Relaxed structures: PuOsB4

In PuOsB4, a fraction x of the Os atoms was replaced by Ru. Every composition used one cell of 12 atoms with 2 of these sites, and the atoms and the lattice relaxed.

Pu2RuOsB8 (Amm2), spin-polarized, not the ground state, relaxed in r2SCAN (VASP):
{"group": "Amm2", "cell": {"a": 3.544, "b": 9.448, "c": 7.389}, "sites": [["B", "2b", 0.5, 0, 0.375], ["B", "2b", 0.5, 0, 0.6248], ["B", "4e", 0.5, 0.0914, 0.9998], ["B", "4e", 0.5, 0.1578, 0.2208], ["B", "4e", 0.5, 0.158, 0.779], ["Os", "2a", 0, 0, 0.8152], ["Pu", "4d", 0, 0.1998, 0.5001], ["Ru", "2a", 0, 0, 0.1857]]}
